Monoclinic Cs2RbCdF6 from first principles

Cs2RbCdF6 was derived from Cs2KCdF6 (C2/m) by replacing K by Rb.

We optimised the atoms and lattice with plane-wave PBEsol, keeping the symmetry. For comparison we relaxed it with the hybrid HSE06, the machine-learned potential SevenNet-0 and r2SCAN.

Computing times, on virtual CPUs of a shared AMD EPYC server
Method | k-points | One run
PBEsol | 6×6×6 | 63 s on 1 CPU
r2SCAN | 6×6×6 | 55 s on 1 CPU
HISS | 6×6×6 | 54 s on 6 CPUs
HSE06 | 6×6×6 | 52 s on 6 CPUs
SevenNet-0 | n/a | under 1 s on 1 CPU
One run is the wall time to compute the 10-atom cell from scratch, at fixed geometry with those k-points, plus any analysis of its bands, orbitals and charges, which differs between methods.

HSE06 tends to make a metal's bands too wide and its moments too large, so a GGA is often nearer to measurement. The density of states is a broadened average over interpolated bands, and can be 20% or more from the value at the Fermi level itself.

data_Cs2RbCdF6
_symmetry_space_group_name_H-M 'C2/m'
_symmetry_Int_Tables_number 12
_cell_length_a 11.448
_cell_length_b 6.582
_cell_length_c 6.763
_cell_angle_alpha 90
_cell_angle_beta 124.8
_cell_angle_gamma 90
loop_
_atom_site_label
_atom_site_fract_x
_atom_site_fract_y
_atom_site_fract_z
F1 0.2787 0 0.2146
F2 0.0368 0.2715 0.3172
Rb1 0 0 0
Cd1 0 0.5 0.5
Cs1 0.2457 0 0.7403

Property | PBEsol | HSE06 | SevenNet-0 | r2SCAN
Formation energy (eV/atom) | −2.323 | −2.300 | −2.335 | −2.532
Volume per atom (Å³) | 20.92 | 21.92 | 22.76 | 21.23
Density of states at E_F (states/eV per atom) | 0.87 | 0.64 | n/a | 0.88
Highest phonon at Γ (cm⁻¹) | 398 | 452 | 337 | 412

It has no band gap in PBEsol, and the states at the Fermi level are mainly F p. It has none in HISS or HSE06 either.

At 0 K, PBEsol finds almost no stiffness against one strain, though HSE06 finds no imaginary vibration at the zone centre.